Monoclinic Na2Nb4O11 from first principles

Na2Nb4O11 was derived from Li2Nb4O11 (C2/m) by replacing Li by Na.

How was it computed?
PBEsol: plane-wave DFT, gave the structure
PBE0: hybrid DFT, at the PBEsol geometry
SevenNet-0+D3(BJ): machine-learned potential, relaxed for itself

Computing times, on virtual CPUs of a shared Intel Xeon (Granite Rapids) server
Method | k-points | One run
PBEsol | 6×6×6 | 2.5 min on 2 CPUs
r2SCAN+rVV10 | 6×6×6 | 83 s on 2 CPUs
PBE0 | 3×3×3 | 4.1 min on 2 CPUs
SevenNet-0+D3(BJ) | n/a | under 1 s on 1 CPU
One run is the wall time to compute the 17-atom cell from scratch, at fixed geometry with those k-points, plus any analysis of its bands, orbitals and charges, which differs between methods.

An atom moved by 0.9 Å as the cell relaxed, so its bonds may not be those that it was built with. The cell's proportions changed by 28% as it relaxed.

What does the calculation predict?
Band gap (eV): PBEsol gives 2.69, PBE0 gives 4.97
Formation energy (eV/atom): PBEsol gives −2.592, SevenNet-0+D3(BJ) gives −2.481
Volume per atom (Å³): PBEsol gives 14.56, SevenNet-0+D3(BJ) gives 14.74
Bulk modulus (GPa): PBEsol gives 57, SevenNet-0+D3(BJ) gives 55
Shear modulus (GPa): PBEsol gives 23, SevenNet-0+D3(BJ) gives 23
Debye temperature from elasticity (K): PBEsol gives 329, SevenNet-0+D3(BJ) gives 327

In PBEsol the gap is direct; the valence edge is mainly O p; the conduction edge is mainly Nb d.

What is known of its stability?
At 0 K, PBEsol finds no imaginary vibration at the zone centre.

Where are the atoms?
Monoclinic, C2/m (No. 12), with a = 16.033 Å, b = 3.772 Å, c = 11.132 Å, β = 132.7°
Na 4i (0.1476, 0, 0.8209)
O 4i (0.1602, 0, 0.3946), 4i (0.6558, 0, 0.2325), 4i (0.2104, 0, 0.0776), 4i (0.3299, 0, 0.3990), 4i (0.4730, 0, 0.2628), 2a (0, 0, 0)
Nb 4i (0.1622, 0, 0.1804), 4i (0.3784, 0, 0.6038)